LiYTi2O6 (R3)

This crystal was modelled from LiScTi2O6 (R3; itself made from NaBiTi2O6 by substitution) by replacing Sc by Y.

How was it computed?
Structure relaxed by HSE06 in the program VASP. Also run on that structure: RPA@r2SCAN (VASP). Relaxed separately: r2SCAN (VASP) and the machine-learned potential SevenNet-l3i5.

Computing times, on virtual CPUs of a shared Intel Xeon server
Method | k-points | One run
HSE06 (VASP) | 3×3×3 | 5.4 min on 12 CPUs
r2SCAN (VASP) | 6×6×6 | 4.8 min on 1 CPU
r2SCAN+rVV10 (VASP) | 6×6×6 | 6.3 min on 1 CPU
DD-RSH-CAM (VASP) | 3×3×3 | 3.6 min on 12 CPUs
RPA@r2SCAN (VASP) | n/a | 55 min on 16 CPUs
HSE06+BSE (VASP) | 6×6×6 | 32 min on 16 CPUs
SevenNet-l3i5 | n/a | 1.2 s on 1 CPU
One run is the wall time to compute the 10-atom cell from scratch, at fixed geometry with those k-points, plus any analysis of its bands, orbitals and charges, which differs between methods. One run of DD-RSH-CAM (VASP) leaves out the run for its permittivity. Semilocal runs correct the energies, forces and stresses of HSE06 (VASP) for a coarse k-mesh, and a single run's time leaves them out. The time of a method with +BSE in its name includes its semilocal bands and screening, but not the run whose gap it borrows. The RPA's time for a cell covers about twenty starts of its program, on the primitive cell and several k-meshes, which count as one run.

The RPA's numerical error is about 5 meV per atom in a crystal with a clear gap and 15 in one without, or at times three times that, so it doesn't resolve smaller differences. The HSE06 k-mesh is coarse, which can put its gap about 0.05 eV off.

What does the calculation predict?
Property | Method and value
Band gap (eV) | HSE06 gives 4.85, r2SCAN gives 3.57
Formation energy (eV/atom) | HSE06 gives −3.231, r2SCAN gives −3.364, RPA@r2SCAN gives −3.243, SevenNet-l3i5 gives −3.033
Volume per atom (Å³) | HSE06 gives 10.84, r2SCAN gives 10.92, SevenNet-l3i5 gives 11.31
Bulk modulus (GPa) | SevenNet-l3i5 gives 114

In HSE06 the gap is nearly direct. mBEEF in the program VASP has no result, as its relaxation didn't settle in 14 steps. Excitons were added by the Bethe-Salpeter equation (HSE06+BSE, in VASP), on PBEsol bands moved rigidly to the gap of HSE06. In tests, such excitons' binding energies lay up to 35% above those of published calculations. The ions are held still. In a polar crystal their screening weakens the real binding, at times severalfold if it is well under 1 eV. The equation's k-mesh and limited bands can put its refractive index 5% off, or 10% near the absorption edge. HSE06's gap is often 1 to 3 eV too narrow in a wide-gap crystal, and about 1 eV in a thin film, which puts the excitons too low by as much, and an index up to 15% too high. In HSE06+BSE, the lowest direct exciton's binding energy is 0.66 eV, the lowest bright exciton's energy is 4.31 eV and the mean refractive index at 589 nm is 2.39. The binding energy counts from the smallest direct gap, and that exciton is dark or weak.

What is known of its stability?
At 0 K, SevenNet-l3i5 finds no imaginary vibration in a supercell of 80 atoms.

Where are the atoms?
The crystal is trigonal, R3 (No. 146, hexagonal axes), with a = 5.275 Å, c = 13.502 Å. Its sites are Li 3a (0, 0, 0.2981); O 9b (0.2603, 0.3405, 0.0774), 9b (0.4098, 0.0082, 0.2440); Y 3a (0, 0, 0.7799); Ti 3a (0, 0, 0.0099), 3a (0, 0, 0.5138). Li has 6 O at 2.18 to 2.26 Å; Y has 6 O at 2.22 to 2.36 Å; Ti has 6 O at 1.85 to 2.09 Å.